Relaxed structures: Cu2GeSe2Te

In Cu2GeSe2Te, every Ge atom was replaced by Si or Pb. Each began in the structure of Cu2GeSe2Te, and the atoms and the lattice relaxed within its symmetry.

Cu2GeSe2Te (Imm2), relaxed in optB88-vdW (CP2K):
{"group": "Imm2", "cell": {"a": 4.154, "b": 12.178, "c": 5.837}, "sites": [["Cu", "4d", 0, 0.3232, 0.0023], ["Ge", "2a", 0, 0, 0.9392], ["Se", "4d", 0, 0.1736, 0.7227], ["Te", "2b", 0, 0.5, 0.7431]]}

Cu2SiSe2Te (Imm2), relaxed in optB88-vdW (CP2K):
{"group": "Imm2", "cell": {"a": 4.089, "b": 11.918, "c": 5.804}, "sites": [["Cu", "4d", 0, 0.3258, 0.9968], ["Se", "4d", 0, 0.1672, 0.2677], ["Si", "2a", 0, 0, 0.0634], ["Te", "2b", 0, 0.5, 0.2752]]}

Cu2PbSe2Te (Imm2), relaxed in optB88-vdW (CP2K):
{"group": "Imm2", "cell": {"a": 4.232, "b": 12.967, "c": 6.03}, "sites": [["Cu", "4d", 0, 0.3173, 0.9984], ["Pb", "2a", 0, 0, 0.9391], ["Se", "4d", 0, 0.1924, 0.7], ["Te", "2b", 0, 0.5, 0.7966]]}

Cu2SiSe2Te (Imm2), held on the lattice of Cu2GeSe2Te, relaxed in r2SCAN (our DFT code):
{"group": "Imm2", "cell": {"a": 4.068, "b": 11.938, "c": 5.73}, "sites": [["Cu", "4d", 0, 0.3261, 0.0012], ["Se", "4d", 0, 0.1657, 0.7339], ["Si", "2a", 0, 0, 0.9363], ["Te", "2b", 0, 0.5, 0.7259]]}

Cu2SiSe2Te (Imm2), held on the lattice of Cu2GeSe2Te, relaxed in PBEsol (our DFT code):
{"group": "Imm2", "cell": {"a": 4.043, "b": 11.858, "c": 5.677}, "sites": [["Cu", "4d", 0, 0.3258, 0.9979], ["Se", "4d", 0, 0.168, 0.2687], ["Si", "2a", 0, 0, 0.0639], ["Te", "2b", 0, 0.5, 0.2705]]}

Cu2SiSe2Te (Imm2), held on the lattice of Cu2GeSe2Te, relaxed in optB88-vdW (CP2K):
{"group": "Imm2", "cell": {"a": 4.153, "b": 12.181, "c": 5.837}, "sites": [["Cu", "4d", 0, 0.3259, 0.9976], ["Se", "4d", 0, 0.166, 0.2669], ["Si", "2a", 0, 0, 0.0636], ["Te", "2b", 0, 0.5, 0.275]]}
